Relaxed structures: Ti2BN

Films of Ti2BN with (100) faces were cut to different thicknesses. Each has the bulk's composition, and bare surfaces. Indices refer to the conventional cell of the ordered crystal (Cmcm). The in-plane lattice was held at the bulk's, and all atoms relaxed.

The (100) surface of Ti2BN (Cmcm), 4.7 Å film, relaxed in r2SCAN:
24
Lattice="3.0096 0 0 0 17.1089 0 0 0 16.1052" pbc="T T F"
Ti 0.752 7.32 6.453
Ti 2.257 9.789 6.453
B 0.752 0.412 6.577
N 0.752 5.385 6.569
N 2.257 11.724 6.569
B 2.257 16.697 6.577
Ti 0.752 3.473 6.706
Ti 2.257 13.636 6.706
Ti 2.257 1.295 8.053
N 2.257 3.38 8.053
Ti 2.257 5.512 8.053
B 2.257 8.044 8.053
B 0.752 9.065 8.053
Ti 0.752 11.597 8.053
N 0.752 13.729 8.053
Ti 0.752 15.814 8.053
Ti 0.752 3.473 9.399
Ti 2.257 13.636 9.399
B 0.752 0.412 9.528
N 0.752 5.385 9.536
N 2.257 11.724 9.536
B 2.257 16.697 9.528
Ti 0.752 7.32 9.652
Ti 2.257 9.789 9.652

The (100) surface of Ti2BN (Cmcm), 4.7 Å film, relaxed in PBEsol:
24
Lattice="2.9898 0 0 0 17.0711 0 0 0 16.1052" pbc="T T F"
Ti 0.747 7.298 6.469
Ti 2.242 9.773 6.469
B 0.747 0.415 6.592
N 0.747 5.375 6.572
N 2.242 11.696 6.572
B 2.242 16.656 6.592
Ti 0.747 3.463 6.713
Ti 2.242 13.608 6.713
Ti 2.242 1.297 8.053
N 2.242 3.368 8.053
Ti 2.242 5.483 8.053
B 2.242 8.024 8.053
B 0.747 9.047 8.053
Ti 0.747 11.588 8.053
N 0.747 13.703 8.053
Ti 0.747 15.774 8.053
Ti 0.747 3.463 9.393
Ti 2.242 13.608 9.393
B 0.747 0.415 9.513
N 0.747 5.375 9.533
N 2.242 11.696 9.533
B 2.242 16.656 9.513
Ti 0.747 7.298 9.636
Ti 2.242 9.773 9.636

The (100) surface of Ti2BN (Cmcm), 6.2 Å film, relaxed in r2SCAN:
32
Lattice="3.0096 0 0 0 17.1089 0 0 0 17.6578" pbc="T T F"
B 0.752 0.422 6.355
B 2.257 16.687 6.355
Ti 0.752 7.323 6.578
Ti 2.257 9.786 6.578
Ti 0.752 3.474 6.659
N 0.752 5.398 6.688
N 2.257 11.711 6.688
Ti 2.257 13.635 6.659
Ti 2.257 1.253 7.811
Ti 0.752 15.856 7.811
N 2.257 3.311 7.966
N 0.752 13.798 7.966
Ti 2.257 5.403 8.16
B 2.257 8.059 8.174
B 0.752 9.049 8.174
Ti 0.752 11.706 8.16
B 0.752 0.495 9.483
Ti 0.752 3.151 9.497
Ti 2.257 13.958 9.497
B 2.257 16.614 9.483
N 0.752 5.243 9.691
N 2.257 11.866 9.691
Ti 0.752 7.302 9.846
Ti 2.257 9.807 9.846
N 2.257 3.156 10.97
Ti 2.257 5.08 10.999
Ti 0.752 12.029 10.999
N 0.752 13.952 10.97
Ti 2.257 1.231 11.08
Ti 0.752 15.878 11.08
B 2.257 8.133 11.303
B 0.752 8.976 11.303

The (100) surface of Ti2BN (Cmcm), 6.2 Å film, relaxed in PBEsol:
32
Lattice="2.9898 0 0 0 17.0711 0 0 0 17.6578" pbc="T T F"
B 0.747 0.429 6.396
B 2.242 16.642 6.396
Ti 0.747 7.294 6.583
Ti 2.242 9.777 6.583
Ti 0.747 3.45 6.685
N 0.747 5.378 6.685
N 2.242 11.693 6.685
Ti 2.242 13.621 6.685
Ti 2.242 1.247 7.845
Ti 0.747 15.824 7.845
N 2.242 3.294 7.98
N 0.747 13.777 7.98
Ti 2.242 5.372 8.155
B 2.242 8.045 8.158
B 0.747 9.026 8.158
Ti 0.747 11.699 8.155
B 0.747 0.491 9.499
Ti 0.747 3.163 9.503
Ti 2.242 13.908 9.503
B 2.242 16.58 9.499
N 0.747 5.241 9.678
N 2.242 11.83 9.678
Ti 0.747 7.288 9.813
Ti 2.242 9.783 9.813
N 2.242 3.157 10.973
Ti 2.242 5.086 10.973
Ti 0.747 11.985 10.973
N 0.747 13.914 10.973
Ti 2.242 1.241 11.075
Ti 0.747 15.83 11.075
B 2.242 8.106 11.262
B 0.747 8.965 11.262

The (100) surface of Ti2BN (Cmcm), 7.8 Å film, relaxed in r2SCAN:
40
Lattice="3.0096 0 0 0 17.1089 0 0 0 19.2104" pbc="T T F"
Ti 0.752 7.295 6.399
Ti 2.257 9.814 6.399
B 0.752 0.424 6.544
B 2.257 16.685 6.544
N 0.752 5.358 6.633
N 2.257 11.751 6.633
Ti 0.752 3.424 6.753
Ti 2.257 13.685 6.753
B 2.257 8.046 7.945
B 0.752 9.063 7.945
Ti 2.257 1.269 7.965
Ti 2.257 5.463 8.048
Ti 0.752 11.646 8.048
Ti 0.752 15.84 7.965
N 2.257 3.341 8.072
N 0.752 13.768 8.072
B 0.752 0.434 9.605
Ti 0.752 3.383 9.605
N 0.752 5.391 9.605
Ti 0.752 7.389 9.605
Ti 2.257 9.72 9.605
N 2.257 11.718 9.605
Ti 2.257 13.726 9.605
B 2.257 16.675 9.605
N 2.257 3.341 11.139
N 0.752 13.768 11.139
Ti 2.257 1.269 11.245
Ti 2.257 5.463 11.163
Ti 0.752 11.646 11.163
Ti 0.752 15.84 11.245
B 2.257 8.046 11.265
B 0.752 9.063 11.265
Ti 0.752 3.424 12.457
Ti 2.257 13.685 12.457
N 0.752 5.358 12.577
N 2.257 11.751 12.577
B 0.752 0.424 12.666
B 2.257 16.685 12.666
Ti 0.752 7.295 12.811
Ti 2.257 9.814 12.811

The (100) surface of Ti2BN (Cmcm), 7.8 Å film, relaxed in PBEsol:
40
Lattice="2.9898 0 0 0 17.0711 0 0 0 19.2104" pbc="T T F"
Ti 0.747 7.271 6.429
Ti 2.242 9.8 6.429
B 0.747 0.428 6.578
N 0.747 5.346 6.644
N 2.242 11.725 6.644
B 2.242 16.643 6.578
Ti 0.747 3.414 6.779
Ti 2.242 13.657 6.779
Ti 2.242 1.272 7.991
B 2.242 8.031 7.96
B 0.747 9.041 7.96
Ti 0.747 15.8 7.991
N 2.242 3.33 8.087
Ti 2.242 5.435 8.063
Ti 0.747 11.636 8.063
N 0.747 13.741 8.087
B 0.747 0.429 9.605
Ti 0.747 3.384 9.605
N 0.747 5.383 9.605
Ti 0.747 7.368 9.605
Ti 2.242 9.703 9.605
N 2.242 11.688 9.605
Ti 2.242 13.687 9.605
B 2.242 16.642 9.605
N 2.242 3.33 11.124
Ti 2.242 5.435 11.148
Ti 0.747 11.636 11.148
N 0.747 13.741 11.124
Ti 2.242 1.272 11.22
Ti 0.747 15.8 11.22
B 2.242 8.031 11.25
B 0.747 9.041 11.25
Ti 0.747 3.414 12.432
Ti 2.242 13.657 12.432
B 0.747 0.428 12.632
N 0.747 5.346 12.566
N 2.242 11.725 12.566
B 2.242 16.643 12.632
Ti 0.747 7.271 12.781
Ti 2.242 9.8 12.781
